Relaxed structures: In2Ge2O7

Biaxial strain was applied to In2Ge2O7 in the (001) plane. Positive strain is tensile. Indices refer to the conventional cell of the ordered crystal (Fd-3m). The atoms and the rest of the lattice relaxed, so that the only stress is the imposed one.

In2Ge2O7 (Fd-3m), -2% biaxial strain in the (001) plane, relaxed in r2SCAN (VASP):
{"group": "I4_1/amd", "origin": 2, "cell": {"a": 6.76, "c": 9.886}, "sites": [["Ge", "8d", 0, 0, 0.5], ["In", "8c", 0, 0, 0], ["O", "4a", 0, 0.25, 0.875], ["O", "8e", 0, 0.25, 0.1729], ["O", "16g", 0.2048, 0.0452, 0.375]]}

In2Ge2O7 (Fd-3m), -2% biaxial strain in the (001) plane, relaxed in LDA (Quantum ESPRESSO):
{"group": "I4_1/amd", "origin": 2, "cell": {"a": 6.702, "c": 9.795}, "sites": [["Ge", "8d", 0, 0, 0.5], ["In", "8c", 0, 0, 0], ["O", "4a", 0, 0.25, 0.875], ["O", "8e", 0, 0.25, 0.1715], ["O", "16g", 0.2059, 0.0441, 0.375]]}

In2Ge2O7 (Fd-3m), -1% biaxial strain in the (001) plane, relaxed in r2SCAN (VASP):
{"group": "I4_1/amd", "origin": 2, "cell": {"a": 6.829, "c": 9.819}, "sites": [["Ge", "8d", 0, 0, 0.5], ["In", "8c", 0, 0, 0], ["O", "4a", 0, 0.25, 0.875], ["O", "8e", 0, 0.25, 0.1721], ["O", "16g", 0.2042, 0.0458, 0.375]]}

In2Ge2O7 (Fd-3m), -1% biaxial strain in the (001) plane, relaxed in LDA (Quantum ESPRESSO):
{"group": "I4_1/amd", "origin": 2, "cell": {"a": 6.771, "c": 9.727}, "sites": [["Ge", "8d", 0, 0, 0.5], ["In", "8c", 0, 0, 0], ["O", "4a", 0, 0.25, 0.875], ["O", "8e", 0, 0.25, 0.1708], ["O", "16g", 0.2054, 0.0446, 0.375]]}

In2Ge2O7 (Fd-3m), +1% biaxial strain in the (001) plane, relaxed in r2SCAN (VASP):
{"group": "I4_1/amd", "origin": 2, "cell": {"a": 6.967, "c": 9.693}, "sites": [["Ge", "8d", 0, 0, 0.5], ["In", "8c", 0, 0, 0], ["O", "4a", 0, 0.25, 0.875], ["O", "8e", 0, 0.25, 0.1705], ["O", "16g", 0.203, 0.047, 0.375]]}

In2Ge2O7 (Fd-3m), +1% biaxial strain in the (001) plane, relaxed in LDA (Quantum ESPRESSO):
{"group": "I4_1/amd", "origin": 2, "cell": {"a": 6.908, "c": 9.601}, "sites": [["Ge", "8d", 0, 0, 0.5], ["In", "8c", 0, 0, 0], ["O", "4a", 0, 0.25, 0.875], ["O", "8e", 0, 0.25, 0.1693], ["O", "16g", 0.2042, 0.0458, 0.375]]}

In2Ge2O7 (Fd-3m), +2% biaxial strain in the (001) plane, relaxed in r2SCAN (VASP):
{"group": "I4_1/amd", "origin": 2, "cell": {"a": 7.036, "c": 9.635}, "sites": [["Ge", "8d", 0, 0, 0.5], ["In", "8c", 0, 0, 0], ["O", "4a", 0, 0.25, 0.875], ["O", "8e", 0, 0.25, 0.1697], ["O", "16g", 0.2023, 0.0477, 0.375]]}

In2Ge2O7 (Fd-3m), +2% biaxial strain in the (001) plane, relaxed in LDA (Quantum ESPRESSO):
{"group": "I4_1/amd", "origin": 2, "cell": {"a": 6.976, "c": 9.541}, "sites": [["Ge", "8d", 0, 0, 0.5], ["In", "8c", 0, 0, 0], ["O", "4a", 0, 0.25, 0.875], ["O", "8e", 0, 0.25, 0.1686], ["O", "16g", 0.2035, 0.0465, 0.375]]}

In2Ge2O7 (Fd-3m), +2% biaxial strain in the (001) plane, other dimensions held, relaxed in r2SCAN (VASP):
{"group": "I4_1/amd", "origin": 2, "cell": {"a": 7.036, "c": 9.755}, "sites": [["Ge", "8d", 0, 0, 0.5], ["In", "8c", 0, 0, 0], ["O", "4a", 0, 0.25, 0.875], ["O", "8e", 0, 0.25, 0.1705], ["O", "16g", 0.2025, 0.0475, 0.375]]}

In2Ge2O7 (Fd-3m), +2% biaxial strain in the (001) plane, other dimensions held, relaxed in LDA (Quantum ESPRESSO):
{"group": "I4_1/amd", "origin": 2, "cell": {"a": 6.976, "c": 9.672}, "sites": [["Ge", "8d", 0, 0, 0.5], ["In", "8c", 0, 0, 0], ["O", "4a", 0, 0.25, 0.875], ["O", "8e", 0, 0.25, 0.1693], ["O", "16g", 0.2037, 0.0463, 0.375]]}
